Relaxed structures: Ti6Co7Al16

In Ti6Co7Al16, one Co atom in 7 (site 1 of 2) was replaced by Cu, Ru or Rh. All runs used one cell of 29 atoms, in which the atoms and the lattice relaxed.

Cu substituting for Co (site 1 of 2) in Ti6Co7Al16 (Fm-3m), 1 in 7, relaxed in PBEsol:
{"group": "Fm-3m", "cell": {"a": 11.704}, "sites": [["Al", "32f", 0.1213, 0.1213, 0.1213], ["Al", "32f", 0.1597, 0.1597, 0.3403], ["Co", "24d", 0, 0.25, 0.25], ["Cu", "4a", 0, 0, 0], ["Ti", "24e", 0, 0, 0.3174]]}

Cu substituting for Co (site 1 of 2) in Ti6Co7Al16 (Fm-3m), 1 in 7, relaxed in r2SCAN:
{"group": "Fm-3m", "cell": {"a": 11.724}, "sites": [["Al", "32f", 0.1213, 0.1213, 0.1213], ["Al", "32f", 0.1605, 0.1605, 0.3395], ["Co", "24d", 0, 0.25, 0.25], ["Cu", "4a", 0, 0, 0], ["Ti", "24e", 0, 0, 0.3166]]}

Ru substituting for Co (site 1 of 2) in Ti6Co7Al16 (Fm-3m), 1 in 7, spin-polarized, relaxed in PBEsol:
{"group": "Fm-3m", "cell": {"a": 11.721}, "sites": [["Al", "32f", 0.1212, 0.1212, 0.1212], ["Al", "32f", 0.1595, 0.1595, 0.3405], ["Co", "24d", 0, 0.25, 0.25], ["Ru", "4a", 0, 0, 0], ["Ti", "24e", 0, 0, 0.3097]]}

Ru substituting for Co (site 1 of 2) in Ti6Co7Al16 (Fm-3m), 1 in 7, spin-polarized, relaxed in r2SCAN (doubtful):
{"group": "Fm-3m", "cell": {"a": 11.768}, "sites": [["Al", "32f", 0.1209, 0.1209, 0.1209], ["Al", "32f", 0.1619, 0.1619, 0.3381], ["Co", "24d", 0, 0.25, 0.25], ["Ru", "4a", 0, 0, 0], ["Ti", "24e", 0, 0, 0.2982]]}

Rh substituting for Co (site 1 of 2) in Ti6Co7Al16 (Fm-3m), 1 in 7, relaxed in PBEsol:
{"group": "Fm-3m", "cell": {"a": 11.721}, "sites": [["Al", "32f", 0.1215, 0.1215, 0.1215], ["Al", "32f", 0.1595, 0.1595, 0.3405], ["Co", "24d", 0, 0.25, 0.25], ["Rh", "4a", 0, 0, 0], ["Ti", "24e", 0, 0, 0.3132]]}

Rh substituting for Co (site 1 of 2) in Ti6Co7Al16 (Fm-3m), 1 in 7, relaxed in r2SCAN:
{"group": "Fm-3m", "cell": {"a": 11.744}, "sites": [["Al", "32f", 0.1215, 0.1215, 0.1215], ["Al", "32f", 0.1604, 0.1604, 0.3396], ["Co", "24d", 0, 0.25, 0.25], ["Rh", "4a", 0, 0, 0], ["Ti", "24e", 0, 0, 0.3126]]}
